Relaxed structures: Sr2FeTeO6

In Sr2FeTeO6, every Sr atom was replaced by Ca, Ba or Pb. Each began in the structure of Sr2FeTeO6, and the atoms and the lattice relaxed within its symmetry.

Ba2FeTeO6 (Fm-3m), spin-polarized, relaxed in PBEsol (VASP):
{"group": "Fm-3m", "cell": {"a": 8.17}, "sites": [["Ba", "8c", 0.25, 0.25, 0.25], ["Fe", "4a", 0, 0, 0], ["O", "24e", 0, 0, 0.2491], ["Te", "4b", 0, 0, 0.5]]}

Ca2FeTeO6 (Fm-3m), held on the lattice of Sr2FeTeO6, spin-polarized, relaxed in PBEsol (VASP):
{"group": "Fm-3m", "cell": {"a": 7.997}, "sites": [["Ca", "8c", 0.25, 0.25, 0.25], ["Fe", "4a", 0, 0, 0], ["O", "24e", 0, 0, 0.2497], ["Te", "4b", 0, 0, 0.5]]}
